Relaxed structures: TiV2Sn

The amount of Nb in TiV2Sn was varied, by putting it in place of one Ti atom in cells of 32 and 16 atoms. In each cell the atoms and the lattice relaxed.

TiV2Sn (P42/mmc), relaxed in PBEsol:
{"group": "P4_2/mmc", "cell": {"a": 5.065, "c": 4.845}, "sites": [["Sn", "2c", 0, 0.5, 0], ["Ti", "2e", 0, 0, 0.25], ["V", "4k", 0.2705, 0.5, 0.5]]}

TiV2Sn (P42/mmc), relaxed in r2SCAN+SOC:
{"group": "P4_2/mmc", "cell": {"a": 5.081, "c": 4.922}, "sites": [["Sn", "2c", 0, 0.5, 0], ["Ti", "2e", 0, 0, 0.25], ["V", "4k", 0.2645, 0.5, 0.5]]}

TiV2Sn (P42/mmc), relaxed in HSE06 (doubtful: the cells may differ in a second way, such as a distortion that only some of them made, so their differences needn't come from the stated change):
{"group": "P4_2/mmc", "cell": {"a": 5.146, "c": 4.777}, "sites": [["Sn", "2c", 0, 0.5, 0], ["Ti", "2e", 0, 0, 0.25], ["V", "4k", 0.2836, 0.5, 0.5]]}

TiV2Sn (P42/mmc), relaxed in HISS (doubtful: the cells may differ in a second way, such as a distortion that only some of them made, so their differences needn't come from the stated change):
{"group": "P4_2/mmc", "cell": {"a": 4.947, "c": 5.117}, "sites": [["Sn", "2c", 0, 0.5, 0], ["Ti", "2e", 0, 0, 0.25], ["V", "4k", 0.2433, 0.5, 0.5]]}

Nb substituting for Ti in TiV2Sn (P42/mmc), 12.5% Nb, relaxed in r2SCAN (doubtful: the cells may differ in a second way, such as a distortion that only some of them made, so their differences needn't come from the stated change):
{"group": "I-4m2", "cell": {"a": 10.154, "c": 9.901}, "sites": [["Nb", "2b", 0, 0, 0.5], ["Sn", "8i", 0, 0.2476, 0.1285], ["Sn", "8i", 0, 0.2544, 0.624], ["Ti", "2a", 0, 0, 0], ["Ti", "2c", 0, 0.5, 0.25], ["Ti", "2d", 0, 0.5, 0.75], ["Ti", "4e", 0, 0, 0.2573], ["Ti", "4f", 0, 0.5, 0.0097], ["V", "16j", 0.1273, 0.2496, 0.8761], ["V", "16j", 0.1355, 0.2498, 0.3766]]}

Nb substituting for Ti in TiV2Sn (P42/mmc), 12.5% Nb, relaxed in PBEsol (doubtful: the cells may differ in a second way, such as a distortion that only some of them made, so their differences needn't come from the stated change):
{"group": "I-4m2", "cell": {"a": 10.128, "c": 9.726}, "sites": [["Nb", "2b", 0, 0, 0.5], ["Sn", "8i", 0, 0.2493, 0.1267], ["Sn", "8i", 0, 0.2526, 0.6261], ["Ti", "2a", 0, 0, 0], ["Ti", "2c", 0, 0.5, 0.25], ["Ti", "2d", 0, 0.5, 0.75], ["Ti", "4e", 0, 0, 0.2517], ["Ti", "4f", 0, 0.5, 0.0033], ["V", "16j", 0.1339, 0.2496, 0.8766], ["V", "16j", 0.1358, 0.2501, 0.3762]]}

Nb substituting for Ti in TiV2Sn (P42/mmc), 12.5% Nb, relaxed in r2SCAN+SOC (doubtful: the cells may differ in a second way, such as a distortion that only some of them made, so their differences needn't come from the stated change):
{"group": "I-4m2", "cell": {"a": 10.152, "c": 9.902}, "sites": [["Nb", "2b", 0, 0, 0.5], ["Sn", "8i", 0, 0.2476, 0.1285], ["Sn", "8i", 0, 0.2544, 0.624], ["Ti", "2a", 0, 0, 0], ["Ti", "2c", 0, 0.5, 0.25], ["Ti", "2d", 0, 0.5, 0.75], ["Ti", "4e", 0, 0, 0.2574], ["Ti", "4f", 0, 0.5, 0.0098], ["V", "16j", 0.1271, 0.2495, 0.8761], ["V", "16j", 0.1355, 0.2498, 0.3765]]}

Nb substituting for Ti in TiV2Sn (P42/mmc), 12.5% Nb, relaxed in HSE06 (doubtful: the cells may differ in a second way, such as a distortion that only some of them made, so their differences needn't come from the stated change):
{"group": "I-4m2", "cell": {"a": 10.119, "c": 9.853}, "sites": [["Nb", "2b", 0, 0, 0.5], ["Sn", "8i", 0, 0.2464, 0.131], ["Sn", "8i", 0, 0.2553, 0.6239], ["Ti", "2a", 0, 0, 0], ["Ti", "2c", 0, 0.5, 0.25], ["Ti", "2d", 0, 0.5, 0.75], ["Ti", "4e", 0, 0, 0.2604], ["Ti", "4f", 0, 0.5, 0.0141], ["V", "16j", 0.1254, 0.2498, 0.8775], ["V", "16j", 0.1382, 0.2496, 0.3785]]}

Nb substituting for Ti in TiV2Sn (P42/mmc), 12.5% Nb, relaxed in HISS (doubtful: the cells may differ in a second way, such as a distortion that only some of them made, so their differences needn't come from the stated change):
{"group": "I-4m2", "cell": {"a": 10.081, "c": 9.914}, "sites": [["Nb", "2b", 0, 0, 0.5], ["Sn", "8i", 0, 0.2461, 0.139], ["Sn", "8i", 0, 0.2547, 0.634], ["Ti", "2a", 0, 0, 0], ["Ti", "2c", 0, 0.5, 0.25], ["Ti", "2d", 0, 0.5, 0.75], ["Ti", "4e", 0, 0, 0.2614], ["Ti", "4f", 0, 0.5, 0.0102], ["V", "16j", 0.1253, 0.2501, 0.8867], ["V", "16j", 0.1361, 0.2489, 0.3919]]}

Nb substituting for Ti in TiV2Sn (P42/mmc), 25% Nb, relaxed in r2SCAN (doubtful: the cells may differ in a second way, such as a distortion that only some of them made, so their differences needn't come from the stated change):
{"group": "I-42m", "cell": {"a": 7.184, "c": 9.926}, "sites": [["Nb", "2b", 0, 0, 0.5], ["Sn", "8i", 0.2462, 0.2462, 0.1286], ["Ti", "2a", 0, 0, 0], ["Ti", "4e", 0, 0, 0.2567], ["V", "16j", 0.1185, 0.3809, 0.3787]]}

Nb substituting for Ti in TiV2Sn (P42/mmc), 25% Nb, relaxed in PBEsol (doubtful: the cells may differ in a second way, such as a distortion that only some of them made, so their differences needn't come from the stated change):
{"group": "I-42m", "cell": {"a": 7.163, "c": 9.758}, "sites": [["Nb", "2b", 0, 0, 0.5], ["Sn", "8i", 0.2474, 0.2474, 0.1278], ["Ti", "2a", 0, 0, 0], ["Ti", "4e", 0, 0, 0.2527], ["V", "16j", 0.1151, 0.3845, 0.3777]]}

Nb substituting for Ti in TiV2Sn (P42/mmc), 25% Nb, relaxed in r2SCAN+SOC (doubtful: the cells may differ in a second way, such as a distortion that only some of them made, so their differences needn't come from the stated change):
{"group": "I-42m", "cell": {"a": 7.183, "c": 9.927}, "sites": [["Nb", "2b", 0, 0, 0.5], ["Sn", "8i", 0.2463, 0.2463, 0.1286], ["Ti", "2a", 0, 0, 0], ["Ti", "4e", 0, 0, 0.2566], ["V", "16j", 0.1185, 0.3808, 0.3787]]}

Nb substituting for Ti in TiV2Sn (P42/mmc), 25% Nb, relaxed in HSE06 (doubtful: the cells may differ in a second way, such as a distortion that only some of them made, so their differences needn't come from the stated change):
{"group": "I-42m", "cell": {"a": 7.145, "c": 9.944}, "sites": [["Nb", "2b", 0, 0, 0.5], ["Sn", "8i", 0.2454, 0.2454, 0.1347], ["Ti", "2a", 0, 0, 0], ["Ti", "4e", 0, 0, 0.2599], ["V", "16j", 0.1184, 0.3797, 0.3863]]}

Nb substituting for Ti in TiV2Sn (P42/mmc), 25% Nb, relaxed in HISS (doubtful: the cells may differ in a second way, such as a distortion that only some of them made, so their differences needn't come from the stated change):
{"group": "I-42m", "cell": {"a": 7.113, "c": 9.972}, "sites": [["Nb", "2b", 0, 0, 0.5], ["Sn", "8i", 0.244, 0.244, 0.1351], ["Ti", "2a", 0, 0, 0], ["Ti", "4e", 0, 0, 0.2625], ["V", "16j", 0.1178, 0.3779, 0.3877]]}
